Relaxed structures: AuCu3

In AuCu3, every Cu atom was replaced by Pd, Ag or Pt. Each began in the structure of AuCu3, and the atoms and the lattice relaxed within its symmetry.

AuCu3 (I4/mmm), relaxed in AM05 (VASP):
{"group": "I4/mmm", "cell": {"a": 3.714, "c": 7.421}, "sites": [["Au", "2b", 0, 0, 0.5], ["Cu", "2a", 0, 0, 0], ["Cu", "4d", 0, 0.5, 0.25]]}

AuCu3 (I4/mmm), relaxed in r2SCAN+D3(BJ) (our DFT code):
{"group": "I4/mmm", "cell": {"a": 3.711, "c": 7.412}, "sites": [["Au", "2b", 0, 0, 0.5], ["Cu", "2a", 0, 0, 0], ["Cu", "4d", 0, 0.5, 0.25]]}

AuCu3 (I4/mmm), relaxed in HSE06 (our DFT code):
{"group": "I4/mmm", "cell": {"a": 3.775, "c": 7.554}, "sites": [["Au", "2b", 0, 0, 0.5], ["Cu", "2a", 0, 0, 0], ["Cu", "4d", 0, 0.5, 0.25]]}

AuPd3 (I4/mmm), relaxed in AM05 (VASP):
{"group": "I4/mmm", "cell": {"a": 3.918, "c": 7.848}, "sites": [["Au", "2b", 0, 0, 0.5], ["Pd", "2a", 0, 0, 0], ["Pd", "4d", 0, 0.5, 0.25]]}

AuPd3 (I4/mmm), relaxed in BEEF-vdW (VASP):
{"group": "I4/mmm", "cell": {"a": 4.031, "c": 8.097}, "sites": [["Au", "2b", 0, 0, 0.5], ["Pd", "2a", 0, 0, 0], ["Pd", "4d", 0, 0.5, 0.25]]}

AuPd3 (I4/mmm), relaxed in r2SCAN+D3(BJ) (our DFT code):
{"group": "I4/mmm", "cell": {"a": 3.939, "c": 7.87}, "sites": [["Au", "2b", 0, 0, 0.5], ["Pd", "2a", 0, 0, 0], ["Pd", "4d", 0, 0.5, 0.25]]}

AuPd3 (I4/mmm), relaxed in HSE06 (our DFT code):
{"group": "I4/mmm", "cell": {"a": 3.893, "c": 8.24}, "sites": [["Au", "2b", 0, 0, 0.5], ["Pd", "2a", 0, 0, 0], ["Pd", "4d", 0, 0.5, 0.25]]}

AuAg3 (I4/mmm), relaxed in AM05 (VASP):
{"group": "I4/mmm", "cell": {"a": 4.053, "c": 8.121}, "sites": [["Ag", "2a", 0, 0, 0], ["Ag", "4d", 0, 0.5, 0.25], ["Au", "2b", 0, 0, 0.5]]}

AuAg3 (I4/mmm), relaxed in BEEF-vdW (VASP):
{"group": "I4/mmm", "cell": {"a": 4.203, "c": 8.406}, "sites": [["Ag", "2a", 0, 0, 0], ["Ag", "4d", 0, 0.5, 0.25], ["Au", "2b", 0, 0, 0.5]]}

AuAg3 (I4/mmm), relaxed in r2SCAN+D3(BJ) (our DFT code):
{"group": "I4/mmm", "cell": {"a": 4.071, "c": 8.173}, "sites": [["Ag", "2a", 0, 0, 0], ["Ag", "4d", 0, 0.5, 0.25], ["Au", "2b", 0, 0, 0.5]]}

AuPt3 (I4/mmm), relaxed in r2SCAN (our DFT code):
{"group": "I4/mmm", "cell": {"a": 3.996, "c": 7.916}, "sites": [["Au", "2b", 0, 0, 0.5], ["Pt", "2a", 0, 0, 0], ["Pt", "4d", 0, 0.5, 0.25]]}

AuPt3 (I4/mmm), relaxed in PBEsol (our DFT code):
{"group": "I4/mmm", "cell": {"a": 3.968, "c": 7.872}, "sites": [["Au", "2b", 0, 0, 0.5], ["Pt", "2a", 0, 0, 0], ["Pt", "4d", 0, 0.5, 0.25]]}

AuPt3 (I4/mmm), relaxed in AM05 (VASP):
{"group": "I4/mmm", "cell": {"a": 3.957, "c": 7.851}, "sites": [["Au", "2b", 0, 0, 0.5], ["Pt", "2a", 0, 0, 0], ["Pt", "4d", 0, 0.5, 0.25]]}

AuPt3 (I4/mmm), relaxed in BEEF-vdW (VASP):
{"group": "I4/mmm", "cell": {"a": 4.052, "c": 8.057}, "sites": [["Au", "2b", 0, 0, 0.5], ["Pt", "2a", 0, 0, 0], ["Pt", "4d", 0, 0.5, 0.25]]}

AuPt3 (I4/mmm), relaxed in r2SCAN+D3(BJ) (our DFT code):
{"group": "I4/mmm", "cell": {"a": 3.975, "c": 7.88}, "sites": [["Au", "2b", 0, 0, 0.5], ["Pt", "2a", 0, 0, 0], ["Pt", "4d", 0, 0.5, 0.25]]}

AuPt3 (I4/mmm), relaxed in HSE06 (our DFT code):
{"group": "I4/mmm", "cell": {"a": 3.971, "c": 7.961}, "sites": [["Au", "2b", 0, 0, 0.5], ["Pt", "2a", 0, 0, 0], ["Pt", "4d", 0, 0.5, 0.25]]}

AuPd3 (I4/mmm), held on the lattice of AuCu3, relaxed in r2SCAN (our DFT code):
{"group": "I4/mmm", "cell": {"a": 3.739, "c": 7.464}, "sites": [["Au", "2b", 0, 0, 0.5], ["Pd", "2a", 0, 0, 0], ["Pd", "4d", 0, 0.5, 0.25]]}

AuPd3 (I4/mmm), held on the lattice of AuCu3, relaxed in PBEsol (our DFT code):
{"group": "I4/mmm", "cell": {"a": 3.717, "c": 7.424}, "sites": [["Au", "2b", 0, 0, 0.5], ["Pd", "2a", 0, 0, 0], ["Pd", "4d", 0, 0.5, 0.25]]}

AuPd3 (I4/mmm), held on the lattice of AuCu3, relaxed in AM05 (VASP):
{"group": "I4/mmm", "cell": {"a": 3.714, "c": 7.423}, "sites": [["Au", "2b", 0, 0, 0.5], ["Pd", "2a", 0, 0, 0], ["Pd", "4d", 0, 0.5, 0.25]]}

AuPd3 (I4/mmm), held on the lattice of AuCu3, relaxed in BEEF-vdW (VASP):
{"group": "I4/mmm", "cell": {"a": 3.82, "c": 7.646}, "sites": [["Au", "2b", 0, 0, 0.5], ["Pd", "2a", 0, 0, 0], ["Pd", "4d", 0, 0.5, 0.25]]}

AuPd3 (I4/mmm), held on the lattice of AuCu3, relaxed in r2SCAN+D3(BJ) (our DFT code):
{"group": "I4/mmm", "cell": {"a": 3.711, "c": 7.414}, "sites": [["Au", "2b", 0, 0, 0.5], ["Pd", "2a", 0, 0, 0], ["Pd", "4d", 0, 0.5, 0.25]]}

AuPd3 (I4/mmm), held on the lattice of AuCu3, relaxed in HSE06 (our DFT code):
{"group": "I4/mmm", "cell": {"a": 3.775, "c": 7.553}, "sites": [["Au", "2b", 0, 0, 0.5], ["Pd", "2a", 0, 0, 0], ["Pd", "4d", 0, 0.5, 0.25]]}
